Crystal record: LiAuSn2 (P-3m1)

The starting structure is that of AuSn (P6_3/mmc), with 1/2 of the Au replaced by Li in one ordered arrangement.

How was it computed?
LDA: plane-wave DFT (VASP), gave the structure
PET-OMAD-S: machine-learned potential, relaxed for itself

Computing times, on virtual CPUs of a shared server
Method | k-points | One run
LDA (VASP) | 9×9×7 | 94 s on 1 CPU
PET-OMAD-S | n/a | under 1 s on 1 CPU
One run is the wall time to compute the 4-atom cell from scratch, at fixed geometry with those k-points, plus any analysis of its bands, orbitals and charges, which differs between methods.

The density of states is a broadened average over interpolated bands, and can be 20% or more from the value at the Fermi level itself. The Fermi velocity is from interpolated bands, which at times puts it 10 to 20% too low.

What does the calculation predict?
Formation energy (eV/atom): LDA gives −0.341, PET-OMAD-S gives −0.310
Volume per atom (Å³): LDA gives 21.08, PET-OMAD-S gives 21.96
Bulk modulus (GPa): LDA gives 44
Density of states at E_F (states/eV per atom): LDA gives 0.35
Shear modulus (GPa): LDA gives 18
Debye temperature from elasticity (K): LDA gives 174
Highest phonon at Γ (cm⁻¹): LDA gives 411, PET-OMAD-S gives 385
Mean Fermi velocity (10⁵ m/s): LDA gives 10.1

It has no band gap in LDA.

What is known of its stability?
At 0 K, LDA finds no imaginary vibration at the zone centre, though PET-OMAD-S finds almost no stiffness against one strain.

Where are the atoms?
The crystal is trigonal (P-3m1). Its primitive cell in extended XYZ format, in Å:
4
Lattice="4.3002 0 0 -2.1501 3.7241 0 0 0 5.2647" pbc="T T T"
Li 0 0 0
Sn 0 2.483 3.841
Sn 2.15 1.241 1.424
Au 0 0 2.632